Relaxed structures: Mo5Ru8Co

In Mo5Ru8Co, one Mo atom in 15 (next to 8 Mo and 4 Ru) was replaced by Ti, W or Pb. All runs used one cell of 42 atoms, in which the atoms and the lattice relaxed.

Mo5Ru8Co (Cm), relaxed in r2SCAN:
{"group": "Cm", "cell": {"a": 22.647, "b": 2.72, "c": 6.397, "beta": 93.5}, "sites": [["Co", "2a", 0.3717, 0.5, 0.7219], ["Mo", "2a", 0.1257, 0, 0.2764], ["Mo", "2a", 0.1522, 0, 0.8771], ["Mo", "2a", 0.2048, 0.5, 0.5525], ["Mo", "2a", 0.28, 0, 0.8387], ["Mo", "2a", 0.3493, 0.5, 0.1302], ["Ru", "2a", 0.009, 0, 0.2941], ["Ru", "2a", 0.0564, 0.5, 0.9907], ["Ru", "2a", 0.0786, 0.5, 0.5866], ["Ru", "2a", 0.2278, 0.5, 0.159], ["Ru", "2a", 0.302, 0, 0.4446], ["Ru", "2a", 0.4175, 0, 0.4242], ["Ru", "2a", 0.4392, 0, 0.0061], ["Ru", "2a", 0.4858, 0.5, 0.6979]]}

Mo5Ru8Co (Cm), relaxed in PBEsol:
{"group": "Cm", "cell": {"a": 22.506, "b": 2.708, "c": 6.37, "beta": 93.46}, "sites": [["Co", "2a", 0.3715, 0.5, 0.7226], ["Mo", "2a", 0.1263, 0, 0.2756], ["Mo", "2a", 0.1524, 0, 0.8761], ["Mo", "2a", 0.2045, 0.5, 0.5534], ["Mo", "2a", 0.2796, 0, 0.8393], ["Mo", "2a", 0.349, 0.5, 0.1306], ["Ru", "2a", 0.0091, 0, 0.2943], ["Ru", "2a", 0.0566, 0.5, 0.9899], ["Ru", "2a", 0.0788, 0.5, 0.5857], ["Ru", "2a", 0.228, 0.5, 0.159], ["Ru", "2a", 0.3017, 0, 0.4449], ["Ru", "2a", 0.4174, 0, 0.424], ["Ru", "2a", 0.4393, 0, 0.0063], ["Ru", "2a", 0.4858, 0.5, 0.6984]]}

Mo5Ru8Co (Cm), relaxed in r2SCAN+rVV10:
{"group": "Cm", "cell": {"a": 22.588, "b": 2.713, "c": 6.382, "beta": 93.5}, "sites": [["Co", "2a", 0.3718, 0.5, 0.7219], ["Mo", "2a", 0.1258, 0, 0.2761], ["Mo", "2a", 0.1522, 0, 0.8769], ["Mo", "2a", 0.2046, 0.5, 0.5526], ["Mo", "2a", 0.28, 0, 0.8389], ["Mo", "2a", 0.3492, 0.5, 0.1304], ["Ru", "2a", 0.009, 0, 0.2941], ["Ru", "2a", 0.0563, 0.5, 0.9904], ["Ru", "2a", 0.0786, 0.5, 0.5864], ["Ru", "2a", 0.228, 0.5, 0.1592], ["Ru", "2a", 0.302, 0, 0.4448], ["Ru", "2a", 0.4175, 0, 0.4243], ["Ru", "2a", 0.4392, 0, 0.006], ["Ru", "2a", 0.4858, 0.5, 0.698]]}

Ti substituting for Mo (next to 8 Mo and 4 Ru) in Mo5Ru8Co (Cm), 1 in 15, relaxed in r2SCAN:
42
Lattice="0.3523 0 -6.3731 0 8.1658 0 11.3512 4.0829 -0.0579" pbc="T T T"
Ru 10.416 5.449 -6.367
Ru 10.448 8.166 -6.376
Ru 10.416 10.883 -6.367
Mo 8.195 4.083 -5.671
Mo 8.211 6.787 -5.603
Mo 8.211 9.545 -5.603
Mo 5.261 4.083 -5.39
Mo 5.317 6.788 -5.367
Mo 5.317 9.544 -5.367
Co 3.162 2.709 -4.622
Co 3.162 5.457 -4.622
Co 3.17 8.166 -4.616
Ru 0.563 2.724 -4.452
Ru 0.563 5.442 -4.452
Ru 0.566 8.166 -4.448
Ru 9.78 5.443 -3.786
Ru 9.769 8.166 -3.804
Ru 9.78 10.888 -3.786
Mo 6.901 2.751 -3.581
Mo 6.901 5.415 -3.581
Ti 6.859 8.166 -3.421
Ru 4.647 4.083 -2.859
Ru 4.619 6.797 -2.866
Ru 4.619 9.535 -2.866
Ru 2.016 1.361 -2.715
Ru 2.025 4.083 -2.725
Ru 2.016 6.805 -2.715
Ru 11.259 4.083 -1.931
Ru 11.256 6.806 -1.932
Ru 11.256 9.526 -1.932
Mo 8.605 4.083 -1.809
Mo 8.613 6.783 -1.79
Mo 8.613 9.548 -1.79
Ru 6.244 2.712 -1.071
Ru 6.244 5.454 -1.071
Ru 6.205 8.166 -0.986
Mo 3.466 2.714 -0.854
Mo 3.466 5.452 -0.854
Mo 3.476 8.166 -0.843
Ru 1.382 1.36 -0.054
Ru 1.396 4.083 -0.05
Ru 1.382 6.806 -0.054

Ti substituting for Mo (next to 8 Mo and 4 Ru) in Mo5Ru8Co (Cm), 1 in 15, relaxed in PBEsol:
42
Lattice="0.3505 0 -6.3468 0 8.1254 0 11.2802 4.0627 -0.0582" pbc="T T T"
Ru 10.349 5.42 -6.338
Ru 10.372 8.125 -6.342
Ru 10.349 10.831 -6.338
Mo 8.143 4.063 -5.629
Mo 8.156 6.758 -5.584
Mo 8.156 9.493 -5.584
Mo 5.248 4.063 -5.367
Mo 5.287 6.76 -5.348
Mo 5.287 9.491 -5.348
Co 3.15 2.7 -4.605
Co 3.15 5.425 -4.605
Co 3.156 8.125 -4.6
Ru 0.561 2.709 -4.436
Ru 0.561 5.417 -4.436
Ru 0.562 8.125 -4.432
Ru 9.712 5.417 -3.767
Ru 9.711 8.125 -3.781
Ru 9.712 10.834 -3.767
Mo 6.861 2.727 -3.567
Mo 6.861 5.399 -3.567
Ti 6.834 8.125 -3.45
Ru 4.625 4.063 -2.848
Ru 4.601 6.763 -2.849
Ru 4.601 9.488 -2.849
Ru 2.007 1.354 -2.702
Ru 2.013 4.063 -2.71
Ru 2.007 6.772 -2.702
Ru 11.183 4.063 -1.927
Ru 11.182 6.772 -1.926
Ru 11.182 9.479 -1.926
Mo 8.532 4.063 -1.797
Mo 8.543 6.754 -1.781
Mo 8.543 9.497 -1.781
Ru 6.197 2.699 -1.056
Ru 6.197 5.426 -1.056
Ru 6.171 8.125 -1.006
Mo 3.453 2.703 -0.85
Mo 3.453 5.423 -0.85
Mo 3.458 8.125 -0.842
Ru 1.37 1.353 -0.052
Ru 1.38 4.063 -0.05
Ru 1.37 6.772 -0.052

Ti substituting for Mo (next to 8 Mo and 4 Ru) in Mo5Ru8Co (Cm), 1 in 15, relaxed in r2SCAN+rVV10:
42
Lattice="0.3524 0 -6.3578 0 8.1442 0 11.3209 4.0721 -0.0595" pbc="T T T"
Ru 10.392 5.434 -6.352
Ru 10.42 8.144 -6.36
Ru 10.392 10.854 -6.352
Mo 8.176 4.072 -5.654
Mo 8.189 6.771 -5.593
Mo 8.189 9.518 -5.593
Mo 5.253 4.072 -5.378
Mo 5.304 6.772 -5.355
Mo 5.304 9.516 -5.355
Co 3.154 2.704 -4.611
Co 3.154 5.44 -4.611
Co 3.161 8.144 -4.605
Ru 0.562 2.716 -4.443
Ru 0.562 5.428 -4.443
Ru 0.564 8.144 -4.438
Ru 9.753 5.429 -3.778
Ru 9.744 8.144 -3.794
Ru 9.753 10.859 -3.778
Mo 6.885 2.741 -3.573
Mo 6.885 5.404 -3.573
Ti 6.847 8.144 -3.426
Ru 4.634 4.072 -2.853
Ru 4.609 6.779 -2.859
Ru 4.609 9.509 -2.859
Ru 2.012 1.357 -2.709
Ru 2.02 4.072 -2.719
Ru 2.012 6.787 -2.709
Ru 11.228 4.072 -1.929
Ru 11.227 6.788 -1.93
Ru 11.227 9.5 -1.93
Mo 8.579 4.072 -1.804
Mo 8.586 6.767 -1.787
Mo 8.586 9.522 -1.787
Ru 6.223 2.705 -1.067
Ru 6.223 5.439 -1.067
Ru 6.188 8.144 -0.994
Mo 3.459 2.707 -0.852
Mo 3.459 5.437 -0.852
Mo 3.467 8.144 -0.842
Ru 1.378 1.356 -0.053
Ru 1.378 6.788 -0.053
Ru 1.391 4.072 -0.049

W substituting for Mo (next to 8 Mo and 4 Ru) in Mo5Ru8Co (Cm), 1 in 15, relaxed in r2SCAN:
42
Lattice="0.3552 0 -6.3884 0 8.1637 0 11.3253 4.0819 -0.0644" pbc="T T T"
Ru 10.402 5.443 -6.386
Ru 10.401 8.164 -6.387
Ru 10.402 10.884 -6.386
Mo 8.188 6.804 -5.651
Mo 8.188 9.524 -5.651
Mo 8.193 4.082 -5.647
Mo 5.282 4.082 -5.391
Mo 5.278 6.803 -5.387
Mo 5.278 9.524 -5.387
Co 3.161 2.721 -4.628
Co 3.161 5.443 -4.628
Co 3.16 8.164 -4.63
Ru 0.569 2.721 -4.46
Ru 0.569 5.442 -4.46
Ru 0.569 8.164 -4.459
Ru 9.756 5.441 -3.803
Ru 9.749 8.164 -3.804
Ru 9.756 10.886 -3.803
Mo 6.886 2.725 -3.566
Mo 6.886 5.439 -3.566
W 6.881 8.164 -3.56
Ru 4.643 4.082 -2.866
Ru 4.641 6.801 -2.865
Ru 4.641 9.527 -2.865
Ru 2.018 1.361 -2.721
Ru 2.019 4.082 -2.722
Ru 2.018 6.803 -2.721
Ru 11.226 4.082 -1.941
Ru 11.227 6.804 -1.942
Ru 11.227 9.524 -1.942
Mo 8.576 4.082 -1.811
Mo 8.58 6.798 -1.816
Mo 8.58 9.529 -1.816
Ru 6.22 8.164 -1.054
Ru 6.22 2.721 -1.046
Ru 6.22 5.443 -1.046
Mo 3.458 2.723 -0.851
Mo 3.458 5.441 -0.851
Mo 3.459 8.164 -0.854
Ru 1.381 1.361 -0.046
Ru 1.38 4.082 -0.048
Ru 1.381 6.803 -0.046

W substituting for Mo (next to 8 Mo and 4 Ru) in Mo5Ru8Co (Cm), 1 in 15, relaxed in PBEsol:
42
Lattice="0.3509 0 -6.3632 0 8.1247 0 11.2582 4.0623 -0.0604" pbc="T T T"
Ru 10.334 5.417 -6.352
Ru 10.334 8.125 -6.352
Ru 10.334 10.833 -6.352
Mo 8.135 4.062 -5.616
Mo 8.133 6.77 -5.62
Mo 8.133 9.479 -5.62
Mo 5.258 4.062 -5.37
Mo 5.254 6.77 -5.368
Mo 5.254 9.48 -5.368
Co 3.147 2.708 -4.614
Co 3.147 5.417 -4.614
Co 3.147 8.125 -4.616
Ru 0.564 2.708 -4.445
Ru 0.564 5.417 -4.445
Ru 0.565 8.125 -4.444
Ru 9.691 5.415 -3.778
Ru 9.687 8.125 -3.779
Ru 9.691 10.834 -3.778
Mo 6.851 2.712 -3.557
Mo 6.851 5.413 -3.557
W 6.846 8.125 -3.551
Ru 4.621 4.062 -2.855
Ru 4.618 6.768 -2.854
Ru 4.618 9.481 -2.854
Ru 2.007 1.354 -2.708
Ru 2.008 4.062 -2.71
Ru 2.007 6.77 -2.708
Ru 11.156 4.062 -1.931
Ru 11.157 6.771 -1.932
Ru 11.157 9.478 -1.932
Mo 8.512 4.062 -1.795
Mo 8.515 6.766 -1.798
Mo 8.515 9.483 -1.798
Ru 6.179 2.708 -1.043
Ru 6.179 5.417 -1.043
Ru 6.178 8.125 -1.046
Mo 3.446 8.125 -0.852
Mo 3.445 2.71 -0.849
Mo 3.445 5.415 -0.849
Ru 1.369 1.354 -0.046
Ru 1.368 4.062 -0.047
Ru 1.369 6.771 -0.046

W substituting for Mo (next to 8 Mo and 4 Ru) in Mo5Ru8Co (Cm), 1 in 15, relaxed in r2SCAN+rVV10:
42
Lattice="0.3547 0 -6.3731 0 8.1417 0 11.2971 4.0709 -0.065" pbc="T T T"
Ru 10.378 5.428 -6.37
Ru 10.377 8.142 -6.37
Ru 10.378 10.855 -6.37
Mo 8.172 4.071 -5.633
Mo 8.168 6.785 -5.637
Mo 8.168 9.498 -5.637
Mo 5.272 4.071 -5.378
Mo 5.267 6.785 -5.375
Mo 5.267 9.499 -5.375
Co 3.153 2.714 -4.618
Co 3.153 5.427 -4.618
Co 3.152 8.142 -4.619
Ru 0.567 2.714 -4.45
Ru 0.567 5.428 -4.45
Ru 0.568 8.142 -4.449
Ru 9.731 5.427 -3.793
Ru 9.725 8.142 -3.794
Ru 9.731 10.857 -3.793
Mo 6.871 2.718 -3.56
Mo 6.871 5.424 -3.56
W 6.866 8.142 -3.554
Ru 4.631 4.071 -2.86
Ru 4.629 6.782 -2.859
Ru 4.629 9.501 -2.859
Ru 2.013 1.357 -2.715
Ru 2.015 4.071 -2.717
Ru 2.013 6.785 -2.715
Ru 11.198 4.071 -1.937
Ru 11.2 6.785 -1.938
Ru 11.2 9.498 -1.938
Mo 8.553 4.071 -1.806
Mo 8.556 6.78 -1.81
Mo 8.556 9.503 -1.81
Ru 6.202 8.142 -1.052
Ru 6.202 2.714 -1.045
Ru 6.202 5.428 -1.045
Mo 3.453 8.142 -0.853
Mo 3.451 2.715 -0.85
Mo 3.451 5.426 -0.85
Ru 1.377 1.357 -0.045
Ru 1.376 4.071 -0.046
Ru 1.377 6.785 -0.045

Pb substituting for Mo (next to 8 Mo and 4 Ru) in Mo5Ru8Co (Cm), 1 in 15, relaxed in r2SCAN:
42
Lattice="0.353 0 -6.3886 0 8.2196 0 11.3556 4.1098 -0.0589" pbc="T T T"
Ru 10.429 5.467 -6.383
Ru 10.477 8.22 -6.402
Ru 10.429 10.972 -6.383
Mo 8.205 4.11 -5.672
Mo 8.242 6.775 -5.658
Mo 8.242 9.664 -5.658
Mo 5.257 4.11 -5.431
Mo 5.319 6.788 -5.398
Mo 5.319 9.651 -5.398
Co 3.161 2.707 -4.642
Co 3.161 5.513 -4.642
Co 3.163 8.22 -4.614
Ru 0.564 2.739 -4.457
Ru 0.564 5.481 -4.457
Ru 0.562 8.22 -4.441
Ru 9.794 5.48 -3.785
Ru 9.836 8.22 -3.832
Ru 9.794 10.959 -3.785
Mo 6.883 2.785 -3.615
Mo 6.883 5.435 -3.615
Pb 6.939 8.22 -3.529
Ru 4.663 4.11 -2.868
Ru 4.578 6.841 -2.831
Ru 4.578 9.599 -2.831
Ru 2.017 1.371 -2.726
Ru 2.027 4.11 -2.749
Ru 2.017 6.848 -2.726
Ru 11.263 4.11 -1.935
Ru 11.262 6.843 -1.937
Ru 11.262 9.596 -1.937
Mo 8.581 4.11 -1.831
Mo 8.625 6.83 -1.753
Mo 8.625 9.61 -1.753
Ru 6.228 2.75 -1.065
Ru 6.228 5.47 -1.065
Mo 3.457 2.731 -0.887
Mo 3.457 5.489 -0.887
Ru 6.163 8.22 -0.884
Mo 3.457 8.22 -0.797
Ru 1.38 1.374 -0.047
Ru 1.408 4.11 -0.041
Ru 1.38 6.846 -0.047

Pb substituting for Mo (next to 8 Mo and 4 Ru) in Mo5Ru8Co (Cm), 1 in 15, relaxed in PBEsol:
42
Lattice="0.3526 0 -6.3603 0 8.1796 0 11.2915 4.0898 -0.0616" pbc="T T T"
Ru 10.369 5.441 -6.357
Ru 10.408 8.18 -6.371
Ru 10.369 10.918 -6.357
Mo 8.157 4.09 -5.638
Mo 8.195 6.749 -5.634
Mo 8.195 9.61 -5.634
Mo 5.246 4.09 -5.406
Mo 5.292 6.761 -5.377
Mo 5.292 9.598 -5.377
Co 3.15 2.702 -4.622
Co 3.15 5.477 -4.622
Co 3.152 8.18 -4.596
Ru 0.564 2.724 -4.441
Ru 0.564 5.455 -4.441
Ru 0.56 8.18 -4.426
Ru 9.733 5.454 -3.77
Ru 9.782 8.18 -3.811
Ru 9.733 10.905 -3.77
Mo 6.849 2.764 -3.603
Mo 6.849 5.415 -3.603
Pb 6.903 8.18 -3.526
Ru 4.643 4.09 -2.856
Ru 4.559 6.804 -2.818
Ru 4.559 9.555 -2.818
Ru 2.007 1.364 -2.711
Ru 2.018 4.09 -2.732
Ru 2.007 6.815 -2.711
Ru 11.195 4.09 -1.934
Ru 11.198 6.811 -1.933
Ru 11.198 9.548 -1.933
Mo 8.518 4.09 -1.823
Mo 8.566 6.796 -1.752
Mo 8.566 9.564 -1.752
Ru 6.192 2.734 -1.056
Ru 6.192 5.446 -1.056
Mo 3.445 2.721 -0.879
Mo 3.445 5.459 -0.879
Ru 6.135 8.18 -0.898
Mo 3.445 8.18 -0.8
Ru 1.37 1.366 -0.047
Ru 1.391 4.09 -0.043
Ru 1.37 6.813 -0.047

Pb substituting for Mo (next to 8 Mo and 4 Ru) in Mo5Ru8Co (Cm), 1 in 15, relaxed in r2SCAN+rVV10:
42
Lattice="0.3534 0 -6.3722 0 8.1981 0 11.3255 4.0991 -0.0612" pbc="T T T"
Ru 10.405 5.453 -6.368
Ru 10.449 8.198 -6.386
Ru 10.405 10.943 -6.368
Mo 8.19 4.099 -5.659
Mo 8.221 6.761 -5.644
Mo 8.221 9.636 -5.644
Mo 5.248 4.099 -5.418
Mo 5.305 6.775 -5.384
Mo 5.305 9.621 -5.384
Co 3.154 2.704 -4.629
Co 3.154 5.494 -4.629
Co 3.154 8.198 -4.602
Ru 0.563 2.731 -4.446
Ru 0.563 5.467 -4.446
Ru 0.56 8.198 -4.431
Ru 9.767 5.466 -3.777
Ru 9.81 8.198 -3.822
Ru 9.767 10.93 -3.777
Mo 6.866 2.775 -3.609
Mo 6.866 5.423 -3.609
Pb 6.923 8.198 -3.525
Ru 4.65 4.099 -2.862
Ru 4.57 6.823 -2.826
Ru 4.57 9.573 -2.826
Ru 2.013 1.368 -2.719
Ru 2.023 4.099 -2.741
Ru 2.013 6.83 -2.719
Ru 11.233 4.099 -1.934
Ru 11.233 6.826 -1.934
Ru 11.233 9.57 -1.934
Mo 8.555 4.099 -1.829
Mo 8.598 6.812 -1.752
Mo 8.598 9.584 -1.752
Ru 6.21 2.742 -1.063
Ru 6.21 5.456 -1.063
Mo 3.449 2.724 -0.884
Mo 3.449 5.474 -0.884
Ru 6.149 8.198 -0.892
Mo 3.449 8.198 -0.797
Ru 1.376 1.37 -0.045
Ru 1.402 4.099 -0.04
Ru 1.376 6.828 -0.045
